Relaxed structures: SrMg2Ti2O7

One point defect at a time was put into SrMg2Ti2O7: O vacancy (next to 2 Ti); O vacancy (next to 1 Mg and 2 Ti); Ti vacancy. The perfect cell has 24 atoms. Its lattice was held, and the atoms relaxed.

SrMg2Ti2O7 (started in Imm2), relaxed in r2SCAN+D3(BJ):
{"group": "Cm", "cell": {"a": 5.649, "b": 16.463, "c": 3.951, "beta": 134.37}, "sites": [["Mg", "4b", 0.4504, 0.25, 0.4504], ["O", "2a", 0.4329, 0, 0.9328], ["O", "4b", 0.4385, 0.3832, 0.4385], ["O", "4b", 0.4476, 0.2333, 0.9476], ["O", "4b", 0.448, 0.1176, 0.4479], ["Sr", "2a", 0.4841, 0.5, 0.9842], ["Ti", "4b", 0.4877, 0.1142, 0.988]]}

A neutral O vacancy (next to 2 Ti) in SrMg2Ti2O7 (Imm2), 24-atom cell, relaxed in r2SCAN:
23
Lattice="3.958 0 -4.0728 3.958 0 4.0728 1.979 -8.2571 -2.0364" pbc="T T T"
Ti 4.053 -6.399 -4.034
Sr 4.019 0 -3.997
O 5.909 -6.362 -3.874
O 3.921 -4.431 -3.853
Mg 5.909 -4.086 -3.861
Ti 2.074 -1.858 -1.998
Ti 6.03 -1.859 -1.992
O 3.952 -6.39 -1.775
O 7.913 -6.367 -1.799
Mg 3.93 -4.171 -1.824
Mg 7.882 -4.179 -1.835
O 5.897 -3.854 -1.809
O 1.942 -3.826 -1.817
O 3.93 -1.896 -1.838
O 1.928 0 -1.765
Ti 4.051 -6.398 0.045
Sr 4.022 0 0.061
O 5.889 -6.391 0.2
O 3.918 -4.403 0.228
Mg 5.903 -4.078 0.201
O 5.934 -1.89 0.237
O 1.973 -1.867 0.261
O 3.91 -1.866 2.236

A neutral O vacancy (next to 2 Ti) in SrMg2Ti2O7 (Imm2), 24-atom cell, relaxed in PBEsol:
23
Lattice="3.9507 0 -4.067 3.9507 0 4.067 1.9753 -8.241 -2.0335" pbc="T T T"
Ti 4.053 -6.397 -4.032
Sr 4.016 0 -3.994
O 5.903 -6.371 -3.87
Mg 5.893 -4.063 -3.855
O 3.91 -4.428 -3.847
Ti 6.025 -1.85 -1.99
Ti 2.077 -1.844 -1.999
O 3.948 -6.388 -1.773
O 7.899 -6.374 -1.803
Mg 3.917 -4.178 -1.822
Mg 7.863 -4.18 -1.83
O 1.934 -3.813 -1.813
O 5.88 -3.837 -1.804
O 3.927 -1.87 -1.836
O 1.91 0 -1.738
Ti 4.049 -6.391 0.044
Sr 4.019 0 0.052
O 5.878 -6.393 0.199
O 3.905 -4.404 0.23
Mg 5.888 -4.061 0.203
O 5.924 -1.867 0.231
O 1.972 -1.853 0.261
O 3.903 -1.848 2.232

A neutral O vacancy (next to 2 Ti) in SrMg2Ti2O7 (Imm2), 24-atom cell, relaxed in r2SCAN+D3(BJ):
23
Lattice="3.9509 0 -4.0382 3.9509 0 4.0382 1.9754 -8.2317 -2.0191" pbc="T T T"
Ti 4.041 -6.377 -3.992
Sr 4.003 0 -3.95
O 5.903 -6.343 -3.844
O 3.917 -4.41 -3.821
Mg 5.902 -4.086 -3.827
Ti 2.065 -1.855 -1.973
Ti 6.013 -1.851 -1.967
O 3.943 -6.372 -1.769
O 7.896 -6.347 -1.794
Mg 7.87 -4.15 -1.819
Mg 3.926 -4.145 -1.808
O 1.942 -3.822 -1.802
O 5.889 -3.847 -1.795
O 3.927 -1.889 -1.825
O 1.926 0 -1.757
Ti 4.038 -6.381 0.052
Sr 4.015 0 0.07
O 5.881 -6.369 0.195
O 3.913 -4.385 0.224
Mg 5.894 -4.081 0.2
O 1.968 -1.859 0.25
O 5.921 -1.884 0.225
O 3.905 -1.863 2.214

A neutral O vacancy (next to 1 Mg and 2 Ti) in SrMg2Ti2O7 (Imm2), 24-atom cell, spin-polarized, relaxed in r2SCAN:
23
Lattice="3.958 0 -4.0728 3.958 0 4.0728 1.979 -8.2571 -2.0364" pbc="T T T"
O 4.285 -8.199 -3.865
O 7.591 -8.198 -3.888
O 3.978 -4.436 -3.885
Mg 5.939 -3.892 -3.888
Sr 3.947 -0.131 -3.885
Mg 7.919 -4.287 -1.861
Mg 3.96 -4.184 -1.86
O 1.946 -3.852 -1.858
Ti 1.991 -1.846 -1.857
Ti 5.919 -1.847 -1.861
O 7.919 -6.35 -1.785
O 3.958 -6.317 -1.807
O 5.975 -3.855 -1.844
O 3.959 -2.064 -1.846
Ti 4.076 -6.404 0.06
Ti 7.784 -6.408 0.096
Sr 3.963 -0.144 0.129
O 3.944 -4.433 0.184
Mg 5.94 -3.908 0.186
O 1.974 -1.869 0.186
O 5.942 -1.869 0.185
O 5.936 -6.536 0.27
O 3.96 -1.731 2.211

A neutral O vacancy (next to 1 Mg and 2 Ti) in SrMg2Ti2O7 (Imm2), 24-atom cell, spin-polarized, relaxed in PBEsol:
23
Lattice="3.9507 0 -4.067 3.9507 0 4.067 1.9753 -8.241 -2.0335" pbc="T T T"
O 4.305 -8.184 -3.856
O 7.548 -8.181 -3.884
O 3.967 -4.436 -3.88
Mg 5.927 -3.874 -3.884
Sr 3.938 -0.14 -3.872
Mg 7.903 -4.297 -1.859
Mg 3.952 -4.18 -1.858
O 1.938 -3.835 -1.856
Ti 1.988 -1.826 -1.856
Ti 5.909 -1.826 -1.864
O 7.9 -6.357 -1.784
O 3.955 -6.318 -1.806
O 5.966 -3.836 -1.843
O 3.951 -2.06 -1.843
Ti 4.082 -6.401 0.059
Ti 7.763 -6.406 0.099
Sr 3.959 -0.156 0.122
O 3.938 -4.434 0.183
Mg 5.929 -3.874 0.184
O 1.969 -1.848 0.187
O 5.931 -1.842 0.185
O 5.924 -6.572 0.279
O 3.952 -1.697 2.209

A neutral O vacancy (next to 1 Mg and 2 Ti) in SrMg2Ti2O7 (Imm2), 24-atom cell, spin-polarized, relaxed in r2SCAN+D3(BJ):
23
Lattice="3.9509 0 -4.0382 3.9509 0 4.0382 1.9754 -8.2317 -2.0191" pbc="T T T"
O 7.589 -8.177 -3.852
O 3.972 -4.412 -3.855
Mg 5.928 -3.89 -3.856
Sr 3.944 -0.127 -3.853
O 4.265 -8.177 -3.84
O 3.951 -6.3 -1.798
O 7.905 -6.322 -1.785
Mg 3.952 -4.17 -1.844
Mg 7.904 -4.247 -1.845
O 5.958 -3.852 -1.83
O 1.947 -3.849 -1.842
O 3.952 -2.055 -1.832
Ti 1.991 -1.847 -1.844
Ti 5.907 -1.847 -1.841
Ti 4.064 -6.378 0.081
Ti 7.779 -6.381 0.104
Sr 3.953 -0.134 0.136
O 3.934 -4.409 0.182
Mg 5.928 -3.92 0.184
O 1.971 -1.866 0.183
O 5.93 -1.873 0.182
O 5.926 -6.494 0.263
O 3.952 -1.747 2.193

A neutral Ti vacancy in SrMg2Ti2O7 (Imm2), 24-atom cell, spin-polarized, relaxed in r2SCAN:
23
Lattice="3.958 0 -4.0728 3.958 0 4.0728 1.979 -8.2571 -2.0364" pbc="T T T"
Ti 3.971 -6.337 -4.013
O 3.995 -8.218 -3.88
O 3.946 -4.377 -3.874
Mg 5.931 -4.02 -3.873
Sr 3.961 -0.173 -3.925
O 7.855 -8.152 -3.787
O 5.919 -6.225 -3.84
O 3.89 -2.025 -2.027
Ti 1.979 -1.906 -1.857
O 3.966 -6.28 -1.81
O 7.915 -6.261 -1.8
Mg 3.93 -4.144 -1.836
Mg 7.916 -4.082 -1.845
O 5.921 -4.048 -1.835
O 1.97 -3.895 -1.835
O 2.003 -1.947 0.043
Sr 3.988 -0.124 0.107
Ti 3.97 -6.421 0.17
O 5.944 -6.274 0.186
O 3.95 -4.311 0.21
Mg 5.924 -4.042 0.206
O 5.954 -1.967 0.331
O 4.049 -1.983 2.368

A neutral Ti vacancy in SrMg2Ti2O7 (Imm2), 24-atom cell, spin-polarized, relaxed in PBEsol:
23
Lattice="3.9507 0 -4.067 3.9507 0 4.067 1.9753 -8.241 -2.0335" pbc="T T T"
Ti 3.948 -6.336 -3.985
Sr 3.923 -0.157 -3.966
O 3.975 -8.202 -3.869
O 3.946 -4.366 -3.858
O 7.871 -8.166 -3.75
O 5.914 -6.269 -3.838
Mg 5.925 -3.984 -3.828
O 3.876 -1.966 -1.865
O 3.946 -6.315 -1.802
O 7.899 -6.27 -1.778
Mg 3.953 -4.123 -1.83
Mg 7.883 -4.084 -1.844
O 5.918 -4.019 -1.829
O 1.969 -3.871 -1.829
Ti 1.978 -1.905 -1.848
O 1.989 -1.901 0.048
Ti 3.954 -6.405 0.093
Sr 3.987 -0.145 0.095
O 5.933 -6.297 0.213
O 3.945 -4.36 0.208
Mg 5.916 -4.014 0.174
O 5.951 -1.93 0.325
O 4.04 -1.934 2.204

A neutral Ti vacancy in SrMg2Ti2O7 (Imm2), 24-atom cell, spin-polarized, relaxed in r2SCAN+D3(BJ):
23
Lattice="3.9509 0 -4.0382 3.9509 0 4.0382 1.9754 -8.2317 -2.0191" pbc="T T T"
Ti 3.959 -6.317 -3.956
Sr 3.966 -0.167 -3.868
O 3.989 -8.194 -3.841
O 7.841 -8.137 -3.795
O 5.909 -6.206 -3.812
O 3.937 -4.357 -3.848
Mg 5.92 -4.019 -3.843
O 3.884 -2.014 -1.986
O 3.959 -6.25 -1.811
O 7.901 -6.25 -1.796
Mg 3.926 -4.119 -1.823
Mg 7.898 -4.059 -1.832
O 5.909 -4.035 -1.824
O 1.965 -3.886 -1.824
Ti 1.975 -1.904 -1.839
O 1.992 -1.949 0.058
Sr 3.966 -0.134 0.141
Ti 3.96 -6.404 0.192
O 5.935 -6.258 0.184
O 3.943 -4.294 0.203
Mg 5.913 -4.033 0.199
O 5.962 -1.958 0.313
O 4.039 -1.965 2.319
